Relaxed structures: BaSr3SbBr5

Biaxial strain was applied to BaSr3SbBr5 in the (010) plane. Positive strain is tensile. Indices refer to the conventional cell of the ordered crystal (Imm2). The atoms and the rest of the lattice relaxed, so that the only stress is the imposed one.

BaSr3SbBr5 (Imm2), relaxed in BEEF-vdW (VASP):
{"group": "Imm2", "cell": {"a": 4.838, "b": 8.815, "c": 18.497}, "sites": [["Ba", "2a", 0, 0, 0.1866], ["Br", "2b", 0, 0.5, 0.9944], ["Br", "4d", 0, 0.2388, 0.6702], ["Br", "4d", 0, 0.26, 0.3301], ["Sb", "2a", 0, 0, 0.9997], ["Sr", "2a", 0, 0, 0.8186], ["Sr", "4d", 0, 0.252, 0.5001]]}

BaSr3SbBr5 (Imm2), -0.8% biaxial strain in the (010) plane, relaxed in r2SCAN (our DFT code):
{"group": "Imm2", "cell": {"a": 4.745, "b": 8.721, "c": 18.035}, "sites": [["Ba", "2a", 0, 0, 0.189], ["Br", "2b", 0, 0.5, 0.9937], ["Br", "4d", 0, 0.2353, 0.6711], ["Br", "4d", 0, 0.2601, 0.3296], ["Sb", "2a", 0, 0, 0.9999], ["Sr", "2a", 0, 0, 0.8157], ["Sr", "4d", 0, 0.2499, 0.5001]]}

BaSr3SbBr5 (Imm2), -0.8% biaxial strain in the (010) plane, relaxed in PBEsol (our DFT code):
{"group": "Imm2", "cell": {"a": 4.687, "b": 8.606, "c": 17.754}, "sites": [["Ba", "2a", 0, 0, 0.1896], ["Br", "2b", 0, 0.5, 0.9935], ["Br", "4d", 0, 0.2371, 0.6716], ["Br", "4d", 0, 0.2611, 0.3291], ["Sb", "2a", 0, 0, 0], ["Sr", "2a", 0, 0, 0.8152], ["Sr", "4d", 0, 0.249, 0.5001]]}

BaSr3SbBr5 (Imm2), -0.8% biaxial strain in the (010) plane, relaxed in BEEF-vdW (VASP):
{"group": "Imm2", "cell": {"a": 4.799, "b": 8.857, "c": 18.352}, "sites": [["Ba", "2a", 0, 0, 0.1874], ["Br", "2b", 0, 0.5, 0.9939], ["Br", "4d", 0, 0.238, 0.6704], ["Br", "4d", 0, 0.2599, 0.3299], ["Sb", "2a", 0, 0, 0.9999], ["Sr", "2a", 0, 0, 0.8179], ["Sr", "4d", 0, 0.2517, 0.5001]]}

BaSr3SbBr5 (Imm2), -1.6% biaxial strain in the (010) plane, relaxed in r2SCAN (our DFT code):
{"group": "Imm2", "cell": {"a": 4.706, "b": 8.77, "c": 17.89}, "sites": [["Ba", "2a", 0, 0, 0.1897], ["Br", "2b", 0, 0.5, 0.9932], ["Br", "4d", 0, 0.2347, 0.6713], ["Br", "4d", 0, 0.2602, 0.3295], ["Sb", "2a", 0, 0, 0.0001], ["Sr", "2a", 0, 0, 0.8151], ["Sr", "4d", 0, 0.2496, 0.5002]]}

BaSr3SbBr5 (Imm2), -1.6% biaxial strain in the (010) plane, relaxed in PBEsol (our DFT code):
{"group": "Imm2", "cell": {"a": 4.649, "b": 8.658, "c": 17.61}, "sites": [["Ba", "2a", 0, 0, 0.1904], ["Br", "2b", 0, 0.5, 0.9929], ["Br", "4d", 0, 0.2367, 0.6718], ["Br", "4d", 0, 0.2614, 0.3289], ["Sb", "2a", 0, 0, 0.0002], ["Sr", "2a", 0, 0, 0.8146], ["Sr", "4d", 0, 0.2488, 0.5002]]}

BaSr3SbBr5 (Imm2), -1.6% biaxial strain in the (010) plane, relaxed in BEEF-vdW (VASP):
{"group": "Imm2", "cell": {"a": 4.761, "b": 8.902, "c": 18.204}, "sites": [["Ba", "2a", 0, 0, 0.1881], ["Br", "2b", 0, 0.5, 0.9934], ["Br", "4d", 0, 0.2372, 0.6707], ["Br", "4d", 0, 0.2599, 0.3297], ["Sb", "2a", 0, 0, 0.0001], ["Sr", "2a", 0, 0, 0.8172], ["Sr", "4d", 0, 0.2515, 0.5002]]}

BaSr3SbBr5 (Imm2), -2.4% biaxial strain in the (010) plane, relaxed in r2SCAN (our DFT code):
{"group": "Imm2", "cell": {"a": 4.668, "b": 8.821, "c": 17.744}, "sites": [["Ba", "2a", 0, 0, 0.1905], ["Br", "2b", 0, 0.5, 0.9926], ["Br", "4d", 0, 0.2342, 0.6715], ["Br", "4d", 0, 0.2604, 0.3293], ["Sb", "2a", 0, 0, 0.0003], ["Sr", "2a", 0, 0, 0.8146], ["Sr", "4d", 0, 0.2495, 0.5003]]}

BaSr3SbBr5 (Imm2), -2.4% biaxial strain in the (010) plane, relaxed in PBEsol (our DFT code):
{"group": "Imm2", "cell": {"a": 4.611, "b": 8.713, "c": 17.467}, "sites": [["Ba", "2a", 0, 0, 0.1912], ["Br", "2b", 0, 0.5, 0.9923], ["Br", "4d", 0, 0.2364, 0.672], ["Br", "4d", 0, 0.2617, 0.3287], ["Sb", "2a", 0, 0, 0.0004], ["Sr", "2a", 0, 0, 0.8141], ["Sr", "4d", 0, 0.2487, 0.5002]]}

BaSr3SbBr5 (Imm2), -2.4% biaxial strain in the (010) plane, relaxed in BEEF-vdW (VASP):
{"group": "Imm2", "cell": {"a": 4.722, "b": 8.95, "c": 18.056}, "sites": [["Ba", "2a", 0, 0, 0.1889], ["Br", "2b", 0, 0.5, 0.9929], ["Br", "4d", 0, 0.2366, 0.6709], ["Br", "4d", 0, 0.2599, 0.3296], ["Sb", "2a", 0, 0, 0.0003], ["Sr", "2a", 0, 0, 0.8165], ["Sr", "4d", 0, 0.2512, 0.5002]]}

BaSr3SbBr5 (Imm2), -2.4% biaxial strain in the (010) plane, other dimensions held, relaxed in r2SCAN (our DFT code):
{"group": "Imm2", "cell": {"a": 4.668, "b": 8.676, "c": 17.744}, "sites": [["Ba", "2a", 0, 0, 0.1901], ["Br", "2b", 0, 0.5, 0.9923], ["Br", "4d", 0, 0.2317, 0.6714], ["Br", "4d", 0, 0.2579, 0.3296], ["Sb", "2a", 0, 0, 0.0002], ["Sr", "2a", 0, 0, 0.8149], ["Sr", "4d", 0, 0.2482, 0.5003]]}

BaSr3SbBr5 (Imm2), -2.4% biaxial strain in the (010) plane, other dimensions held, relaxed in PBEsol (our DFT code):
{"group": "Imm2", "cell": {"a": 4.611, "b": 8.557, "c": 17.467}, "sites": [["Ba", "2a", 0, 0, 0.1908], ["Br", "2b", 0, 0.5, 0.9915], ["Br", "4d", 0, 0.2333, 0.6719], ["Br", "4d", 0, 0.2589, 0.3291], ["Sb", "2a", 0, 0, 0.0004], ["Sr", "2a", 0, 0, 0.8144], ["Sr", "4d", 0, 0.2473, 0.5004]]}

BaSr3SbBr5 (Imm2), -2.4% biaxial strain in the (010) plane, other dimensions held, relaxed in BEEF-vdW (VASP):
{"group": "Imm2", "cell": {"a": 4.722, "b": 8.815, "c": 18.056}, "sites": [["Ba", "2a", 0, 0, 0.1886], ["Br", "2b", 0, 0.5, 0.9928], ["Br", "4d", 0, 0.2341, 0.6709], ["Br", "4d", 0, 0.2576, 0.3298], ["Sb", "2a", 0, 0, 0.0001], ["Sr", "2a", 0, 0, 0.8165], ["Sr", "4d", 0, 0.2501, 0.5003]]}
